Relaxed structures: NbNi2Al

Films of NbNi2Al were cut with (10-10) or (11-20) faces. Each has the bulk's composition, and bare surfaces. Indices refer to the conventional cell of the ordered crystal (P63/mmc). The in-plane lattice was held at the bulk's, and all atoms relaxed.

The (10-10) surface of NbNi2Al (P63/mmc), 10.4 Å film, relaxed in r2SCAN:
24
Lattice="4.0184 0 0 0 7.6688 0 0 0 22.2585" pbc="T T F"
Ni 0 4.579 6.623
Ni 0 6.924 6.623
Nb 0 1.917 6.748
Al 2.009 0.046 7.551
Al 2.009 3.788 7.551
Ni 0 0.668 8.832
Ni 0 3.167 8.832
Nb 0 5.752 8.828
Ni 2.009 4.475 9.943
Ni 2.009 7.029 9.943
Nb 2.009 1.917 9.96
Al 0 0 11.129
Al 0 3.834 11.129
Ni 2.009 0.64 12.315
Ni 2.009 3.194 12.315
Nb 2.009 5.752 12.298
Nb 0 1.917 13.431
Ni 0 4.502 13.426
Ni 0 7.001 13.426
Al 2.009 3.881 14.707
Al 2.009 7.623 14.707
Nb 0 5.752 15.511
Ni 0 0.745 15.636
Ni 0 3.09 15.636

The (10-10) surface of NbNi2Al (P63/mmc), 10.4 Å film, relaxed in PBEsol:
24
Lattice="4.009 0 0 0 7.6224 0 0 0 22.2585" pbc="T T F"
Ni 0 4.544 6.631
Ni 0 6.89 6.631
Nb 0 1.906 6.753
Al 2.005 0.049 7.558
Al 2.005 3.762 7.558
Ni 0 0.666 8.84
Ni 0 3.145 8.84
Nb 0 5.717 8.83
Ni 2.005 4.451 9.943
Ni 2.005 6.983 9.943
Nb 2.005 1.906 9.967
Al 0 0 11.129
Al 0 3.811 11.129
Ni 2.005 0.64 12.316
Ni 2.005 3.172 12.316
Nb 2.005 5.717 12.291
Nb 0 1.906 13.429
Ni 0 4.477 13.419
Ni 0 6.956 13.419
Al 2.005 3.86 14.7
Al 2.005 7.573 14.7
Nb 0 5.717 15.505
Ni 0 0.732 15.628
Ni 0 3.079 15.628

The (11-20) surface of NbNi2Al (P63/mmc), 10.0 Å film, relaxed in r2SCAN:
40
Lattice="7.6688 0 0 0 6.9601 0 0 0 21.0181" pbc="T T F"
Al 0 3.48 6.404
Al 3.834 3.48 6.404
Ni 0.651 1.127 6.584
Ni 3.183 1.127 6.584
Nb 5.752 1.123 6.638
Nb 1.917 5.838 6.638
Ni 4.486 5.833 6.584
Ni 7.017 5.833 6.584
Nb 1.917 2.309 8.441
Nb 5.752 4.651 8.441
Al 0 0 8.541
Al 3.834 0 8.541
Ni 4.495 2.349 8.502
Ni 7.008 2.349 8.502
Ni 0.661 4.611 8.502
Ni 3.173 4.611 8.502
Ni 0.662 1.18 10.509
Ni 3.172 1.18 10.509
Nb 5.752 1.169 10.509
Al 0 3.48 10.509
Al 3.834 3.48 10.509
Nb 1.917 5.791 10.509
Ni 4.497 5.78 10.509
Ni 7.006 5.78 10.509
Al 0 0 12.477
Al 3.834 0 12.477
Ni 4.495 2.349 12.516
Ni 7.008 2.349 12.516
Ni 0.661 4.611 12.516
Ni 3.173 4.611 12.516
Nb 1.917 2.309 12.577
Nb 5.752 4.651 12.577
Ni 0.651 1.127 14.434
Ni 3.183 1.127 14.434
Nb 5.752 1.123 14.38
Nb 1.917 5.838 14.38
Ni 4.486 5.833 14.434
Ni 7.017 5.833 14.434
Al 0 3.48 14.614
Al 3.834 3.48 14.614

The (11-20) surface of NbNi2Al (P63/mmc), 10.0 Å film, relaxed in PBEsol:
40
Lattice="7.6224 0 0 0 6.9438 0 0 0 21.0181" pbc="T T F"
Al 0 3.472 6.399
Al 3.811 3.472 6.399
Ni 0.65 1.125 6.59
Ni 3.161 1.125 6.59
Ni 4.461 5.819 6.59
Ni 6.973 5.819 6.59
Nb 5.717 1.119 6.655
Nb 1.906 5.825 6.655
Nb 1.906 2.304 8.448
Nb 5.717 4.64 8.448
Al 0 0 8.547
Al 3.811 0 8.547
Ni 4.469 2.346 8.504
Ni 6.964 2.346 8.504
Ni 0.658 4.598 8.504
Ni 3.153 4.598 8.504
Ni 0.663 1.176 10.509
Ni 3.148 1.176 10.509
Nb 5.717 1.169 10.509
Al 0 3.472 10.509
Al 3.811 3.472 10.509
Nb 1.906 5.774 10.509
Ni 4.474 5.767 10.509
Ni 6.96 5.767 10.509
Al 0 0 12.471
Al 3.811 0 12.471
Ni 4.469 2.346 12.514
Ni 6.964 2.346 12.514
Ni 0.658 4.598 12.514
Ni 3.153 4.598 12.514
Nb 1.906 2.304 12.57
Nb 5.717 4.64 12.57
Ni 0.65 1.125 14.428
Ni 3.161 1.125 14.428
Nb 5.717 1.119 14.363
Nb 1.906 5.825 14.363
Ni 4.461 5.819 14.428
Ni 6.973 5.819 14.428
Al 0 3.472 14.619
Al 3.811 3.472 14.619
